Relaxed structures: Ta3Hg

In Ta3Hg, every Ta atom was replaced by Ti, V, Nb or W. Each began in the structure of Ta3Hg, and the atoms and the lattice relaxed within its symmetry.

Ta3Hg (Pm-3n), relaxed in rMS-RPBEl (VASP):
{"group": "Pm-3n", "cell": {"a": 5.256}, "sites": [["Hg", "2a", 0, 0, 0], ["Ta", "6c", 0, 0.5, 0.25]]}

Ta3Hg (Pm-3n), relaxed in HISS (our DFT code):
{"group": "Pm-3n", "cell": {"a": 5.266}, "sites": [["Hg", "2a", 0, 0, 0], ["Ta", "6c", 0, 0.5, 0.25]]}

Ta3Hg (Pm-3n), relaxed in vdW-DF2 (SIESTA):
{"group": "Pm-3n", "cell": {"a": 5.384}, "sites": [["Hg", "2a", 0, 0, 0], ["Ta", "6c", 0, 0.5, 0.25]]}

Ti3Hg (Pm-3n), relaxed in rMS-RPBEl (VASP):
{"group": "Pm-3n", "cell": {"a": 5.186}, "sites": [["Hg", "2a", 0, 0, 0], ["Ti", "6c", 0, 0.5, 0.25]]}

Ti3Hg (Pm-3n), relaxed in HSE06 (our DFT code):
{"group": "Pm-3n", "cell": {"a": 5.167}, "sites": [["Hg", "2a", 0, 0, 0], ["Ti", "6c", 0, 0.5, 0.25]]}

Ti3Hg (Pm-3n), relaxed in HISS (our DFT code):
{"group": "Pm-3n", "cell": {"a": 5.156}, "sites": [["Hg", "2a", 0, 0, 0], ["Ti", "6c", 0, 0.5, 0.25]]}

V3Hg (Pm-3n), spin-polarized, relaxed in r2SCAN (VASP) (doubtful):
{"group": "Pm-3n", "cell": {"a": 4.94}, "sites": [["Hg", "2a", 0, 0, 0], ["V", "6c", 0, 0.5, 0.25]]}

V3Hg (Pm-3n), spin-polarized, relaxed in rMS-RPBEl (VASP) (doubtful):
{"group": "Pm-3n", "cell": {"a": 4.943}, "sites": [["Hg", "2a", 0, 0, 0], ["V", "6c", 0, 0.5, 0.25]]}

V3Hg (Pm-3n), spin-polarized, relaxed in HSE06 (our DFT code) (doubtful):
{"group": "Pm-3n", "cell": {"a": 4.918}, "sites": [["Hg", "2a", 0, 0, 0], ["V", "6c", 0, 0.5, 0.25]]}

V3Hg (Pm-3n), spin-polarized, relaxed in HISS (our DFT code) (doubtful):
{"group": "Pm-3n", "cell": {"a": 5.092}, "sites": [["Hg", "2a", 0, 0, 0], ["V", "6c", 0, 0.5, 0.25]]}

Nb3Hg (Pm-3n), relaxed in r2SCAN (VASP):
{"group": "Pm-3n", "cell": {"a": 5.279}, "sites": [["Hg", "2a", 0, 0, 0], ["Nb", "6c", 0, 0.5, 0.25]]}

Nb3Hg (Pm-3n), relaxed in rMS-RPBEl (VASP):
{"group": "Pm-3n", "cell": {"a": 5.265}, "sites": [["Hg", "2a", 0, 0, 0], ["Nb", "6c", 0, 0.5, 0.25]]}

Nb3Hg (Pm-3n), relaxed in HSE06 (our DFT code):
{"group": "Pm-3n", "cell": {"a": 5.257}, "sites": [["Hg", "2a", 0, 0, 0], ["Nb", "6c", 0, 0.5, 0.25]]}

Nb3Hg (Pm-3n), relaxed in HISS (our DFT code):
{"group": "Pm-3n", "cell": {"a": 5.252}, "sites": [["Hg", "2a", 0, 0, 0], ["Nb", "6c", 0, 0.5, 0.25]]}

Nb3Hg (Pm-3n), relaxed in vdW-DF2 (SIESTA):
{"group": "Pm-3n", "cell": {"a": 5.414}, "sites": [["Hg", "2a", 0, 0, 0], ["Nb", "6c", 0, 0.5, 0.25]]}

W3Hg (Pm-3n), unstable to distortion according to a learned potential, relaxed in PBEsol (our DFT code):
{"group": "Pm-3n", "cell": {"a": 5.072}, "sites": [["Hg", "2a", 0, 0, 0], ["W", "6c", 0, 0.5, 0.25]]}

W3Hg (Pm-3n), unstable to distortion according to a learned potential, relaxed in r2SCAN (VASP):
{"group": "Pm-3n", "cell": {"a": 5.108}, "sites": [["Hg", "2a", 0, 0, 0], ["W", "6c", 0, 0.5, 0.25]]}

W3Hg (Pm-3n), unstable to distortion according to a learned potential, relaxed in rMS-RPBEl (VASP):
{"group": "Pm-3n", "cell": {"a": 5.091}, "sites": [["Hg", "2a", 0, 0, 0], ["W", "6c", 0, 0.5, 0.25]]}

W3Hg (Pm-3n), unstable to distortion according to a learned potential, relaxed in HSE06 (our DFT code):
{"group": "Pm-3n", "cell": {"a": 5.083}, "sites": [["Hg", "2a", 0, 0, 0], ["W", "6c", 0, 0.5, 0.25]]}

W3Hg (Pm-3n), unstable to distortion according to a learned potential, relaxed in HISS (our DFT code):
{"group": "Pm-3n", "cell": {"a": 5.068}, "sites": [["Hg", "2a", 0, 0, 0], ["W", "6c", 0, 0.5, 0.25]]}

W3Hg (Pm-3n), held on the lattice of Ta3Hg, relaxed in PBEsol (our DFT code):
{"group": "Pm-3n", "cell": {"a": 5.233}, "sites": [["Hg", "2a", 0, 0, 0], ["W", "6c", 0, 0.5, 0.25]]}

W3Hg (Pm-3n), held on the lattice of Ta3Hg, relaxed in r2SCAN (VASP):
{"group": "Pm-3n", "cell": {"a": 5.278}, "sites": [["Hg", "2a", 0, 0, 0], ["W", "6c", 0, 0.5, 0.25]]}

W3Hg (Pm-3n), held on the lattice of Ta3Hg, relaxed in rMS-RPBEl (VASP):
{"group": "Pm-3n", "cell": {"a": 5.256}, "sites": [["Hg", "2a", 0, 0, 0], ["W", "6c", 0, 0.5, 0.25]]}

W3Hg (Pm-3n), held on the lattice of Ta3Hg, relaxed in HSE06 (our DFT code):
{"group": "Pm-3n", "cell": {"a": 5.271}, "sites": [["Hg", "2a", 0, 0, 0], ["W", "6c", 0, 0.5, 0.25]]}

W3Hg (Pm-3n), held on the lattice of Ta3Hg, relaxed in HISS (our DFT code):
{"group": "Pm-3n", "cell": {"a": 5.266}, "sites": [["Hg", "2a", 0, 0, 0], ["W", "6c", 0, 0.5, 0.25]]}
